Orthorhombic AgGe2Te3 from first principles

The starting structure is a calculated one from the Alexandria database (agm003416851).

Method
r2SCAN: meta-GGA DFT (VASP), gave the structure
PBEsol: plane-wave DFT (Quantum ESPRESSO), relaxed for itself
MACE-MPA-0: machine-learned potential, relaxed for itself

Computing times, on virtual CPUs of a shared AMD EPYC server
Method | k-points | One run
r2SCAN (VASP) | 9×9×9 | not given
r2SCAN (GPAW) | 9×9×9 | 6.4 min on 8 CPUs
PBEsol (Quantum ESPRESSO) | 9×9×9 | not given
MS-B86bl (VASP) | 9×9×9 | not given
SCAN (VASP) | 9×9×9 | not given
MACE-MPA-0 | n/a | under 1 s on 1 CPU
One run is the wall time to compute the 6-atom cell from scratch, at fixed geometry with those k-points, plus any analysis of its bands, orbitals and charges, which differs between methods.

A machine-learned potential finds that this structure, once disturbed, distorts and gains at least 5 meV per atom. The density of states is a broadened average over interpolated bands, and can be 20% or more from the value at the Fermi level itself.

Structure
The crystal is orthorhombic, Immm (No. 71), with a = 4.183 Å, b = 5.850 Å, c = 12.543 Å. Its sites are Ge 4i (0, 0, 0.3305); Ag 2a (0, 0, 0); Te 2d (0, 1/2, 0), 4j (1/2, 0, 0.1702).

Properties
Formation energy (eV/atom): r2SCAN gives −0.030, PBEsol gives −0.069, MACE-MPA-0 gives −0.086
Volume per atom (Å³): r2SCAN gives 25.57, PBEsol gives 24.61, MACE-MPA-0 gives 26.35
Bulk modulus (GPa): MACE-MPA-0 gives 47
Density of states at E_F (states/eV per atom): r2SCAN gives 0.42, PBEsol gives 0.42

It has no band gap in r2SCAN.

Stability
At 0 K, MACE-MPA-0 finds it unstable, with imaginary vibration at the zone centre (down to 31i cm⁻¹).